Relaxed structures: In7GaSe6S2

One point defect at a time was put into In7GaSe6S2: In vacancy (site 4 of 7); O interstitial. The perfect cell has 32 atoms. Its lattice was held, and the atoms relaxed.

In7GaSe6S2 (Pm), relaxed in r2SCAN+D3(BJ):
{"group": "Pm", "cell": {"a": 6.84, "b": 3.947, "c": 16.745, "beta": 90.35}, "sites": [["Ga", "1b", 0.8418, 0.5, 0.169], ["In", "1a", 0.3338, 0, 0.1714], ["In", "1a", 0.3413, 0, 0.3364], ["In", "1a", 0.6573, 0, 0.6644], ["In", "1a", 0.662, 0, 0.8305], ["In", "1b", 0.162, 0.5, 0.6638], ["In", "1b", 0.1627, 0.5, 0.8304], ["In", "1b", 0.8403, 0.5, 0.3267], ["S", "1a", 0.326, 0, 0.5969], ["S", "1a", 0.68, 0, 0.3959], ["Se", "1a", 0.3303, 0, 0.9087], ["Se", "1a", 0.6843, 0, 0.1032], ["Se", "1b", 0.1542, 0.5, 0.0964], ["Se", "1b", 0.1692, 0.5, 0.4115], ["Se", "1b", 0.8245, 0.5, 0.5866], ["Se", "1b", 0.8302, 0.5, 0.9082]]}

In7GaSe6S2 (Pm), relaxed in rVV10:
{"group": "Pm", "cell": {"a": 6.984, "b": 4.032, "c": 16.692, "beta": 90.43}, "sites": [["Ga", "1b", 0.8408, 0.5, 0.1674], ["In", "1a", 0.3342, 0, 0.1699], ["In", "1a", 0.3428, 0, 0.3385], ["In", "1a", 0.6568, 0, 0.6623], ["In", "1a", 0.6621, 0, 0.8319], ["In", "1b", 0.1616, 0.5, 0.6621], ["In", "1b", 0.1628, 0.5, 0.8322], ["In", "1b", 0.8403, 0.5, 0.3286], ["S", "1a", 0.3251, 0, 0.594], ["S", "1a", 0.6809, 0, 0.3993], ["Se", "1a", 0.3309, 0, 0.9122], ["Se", "1a", 0.6835, 0, 0.0993], ["Se", "1b", 0.1539, 0.5, 0.0931], ["Se", "1b", 0.1703, 0.5, 0.4149], ["Se", "1b", 0.8239, 0.5, 0.5829], ["Se", "1b", 0.8301, 0.5, 0.9114]]}

A neutral In vacancy (site 4 of 7) in In7GaSe6S2 (Pm), 32-atom cell, relaxed in r2SCAN+D3(BJ):
31
Lattice="-6.8396 3.947 0.0207 6.8396 3.947 -0.0207 0.0501 3.947 -16.7452" pbc="T T T"
Se 0.754 5.833 -15.032
Se 4.449 7.894 -14.984
Se 0.754 9.955 -15.032
In 1.944 7.894 -14.101
Se -2.906 7.894 -14.042
Ga -1.289 5.886 -13.847
Ga -1.289 9.902 -13.847
In -3.909 7.894 -11.548
In 2.558 7.894 -11.36
In -0.88 5.817 -11.262
In -0.88 9.971 -11.262
Se 1.548 5.751 -10.218
Se -5.292 6.09 -10.197
S -2.096 3.947 -10.054
S -1.831 7.894 -10.118
Se -1.125 5.921 -6.918
Se 5.715 5.92 -6.939
S 2.277 7.894 -6.759
S 2.28 3.947 -6.745
In -2.292 3.947 -5.623
In 4.55 3.947 -5.636
In -5.672 5.919 -5.584
In 1.167 5.922 -5.605
In 1.137 1.966 -2.806
In -2.296 3.947 -2.827
In 4.544 3.947 -2.843
In 1.137 5.928 -2.806
Se -1.153 1.974 -1.52
Se -4.552 3.947 -1.475
Se 2.277 3.947 -1.511
Se -1.153 5.92 -1.52

A neutral In vacancy (site 4 of 7) in In7GaSe6S2 (Pm), 32-atom cell, relaxed in rVV10:
31
Lattice="-6.9835 4.0323 0.0256 6.9835 4.0323 -0.0256 0.0632 4.0323 -16.6923" pbc="T T T"
Se 0.787 5.952 -15.046
Se 4.557 8.065 -15.012
Se 0.787 10.177 -15.046
In 2.005 8.065 -14.093
Se -3.001 8.065 -14.032
Ga -1.309 6.02 -13.831
Ga -1.309 10.11 -13.831
In -4.006 8.065 -11.461
In 2.601 8.065 -11.296
In -0.892 5.947 -11.192
In -0.892 10.182 -11.192
Se 1.579 5.882 -10.1
Se -5.405 6.215 -10.074
S -2.138 4.032 -9.979
S -1.875 8.065 -10.029
Se -1.142 6.047 -6.966
Se 5.841 6.05 -6.992
S 2.332 4.032 -6.781
S 2.333 8.065 -6.796
In -2.333 4.032 -5.642
In -5.785 6.045 -5.599
In 1.199 6.052 -5.625
In -2.331 8.065 -5.64
In 1.174 2.006 -2.772
In -2.334 4.032 -2.789
In 4.651 4.032 -2.82
In 1.174 6.059 -2.772
Se -1.164 2.013 -1.459
Se 2.337 4.032 -1.457
Se -1.164 6.051 -1.459
Se -4.636 4.032 -1.402

A neutral O interstitial in In7GaSe6S2 (Pm), 32-atom cell, relaxed in r2SCAN+D3(BJ):
33
Lattice="-6.8396 3.947 0.0207 6.8396 3.947 -0.0207 0.0501 3.947 -16.7452" pbc="T T T"
Se 1.199 5.92 -15.428
Se -2.171 7.92 -15.122
Se 4.669 7.868 -15.143
Se 1.071 9.867 -15.145
Ga -0.979 5.92 -14.301
In 2.267 7.832 -13.954
Ga -1.095 9.867 -13.989
In -4.573 7.956 -13.934
O -0.488 5.92 -12.602
In -1.123 9.867 -11.353
In 2.278 4.001 -11.188
In 2.278 7.84 -11.188
In -1.086 5.92 -10.691
S -2.278 3.849 -10.058
S -2.278 7.992 -10.058
Se -5.707 5.92 -9.945
Se 1.31 5.92 -9.674
Se -1.187 5.92 -6.957
Se 5.671 5.92 -6.979
S 2.251 3.933 -6.792
S 2.251 7.908 -6.792
In 1.125 1.973 -5.654
In -2.328 3.938 -5.655
In 4.512 3.956 -5.676
In 1.132 5.92 -5.693
In 1.124 1.973 -2.874
In -2.298 3.95 -2.88
In 4.542 3.944 -2.901
In 1.119 5.92 -2.912
Se -1.162 1.973 -1.583
Se -4.572 3.932 -1.577
Se 2.267 3.962 -1.598
Se -1.149 5.92 -1.587

A neutral O interstitial in In7GaSe6S2 (Pm), 32-atom cell, relaxed in rVV10:
33
Lattice="-6.9835 4.0323 0.0256 6.9835 4.0323 -0.0256 0.0632 4.0323 -16.6923" pbc="T T T"
Se 1.237 6.048 -15.434
Se 4.779 8.043 -15.152
Se 1.102 10.081 -15.161
Se -2.205 8.086 -15.126
Ga -0.987 6.048 -14.274
Ga -1.106 10.081 -13.966
In 2.325 8.008 -13.939
In -4.659 8.121 -13.913
O -0.415 6.048 -12.561
In -1.136 10.081 -11.282
In 2.332 4.081 -11.126
In 2.332 8.016 -11.126
In -1.102 6.048 -10.635
S -2.317 3.94 -9.982
S -2.317 8.157 -9.982
Se -5.817 6.048 -9.844
Se 1.347 6.048 -9.594
Se -1.217 6.048 -6.981
Se 5.787 6.048 -7.024
S 2.292 4.017 -6.817
S 2.292 8.08 -6.817
In 1.143 2.016 -5.665
In -2.383 4.02 -5.668
In 4.601 4.045 -5.693
In 1.155 6.048 -5.699
In 4.637 4.03 -2.872
In 1.142 6.048 -2.872
In 1.151 2.016 -2.839
In -2.347 4.034 -2.847
Se -1.185 2.016 -1.527
Se -4.666 4.017 -1.512
Se 2.318 4.048 -1.538
Se -1.176 6.048 -1.528
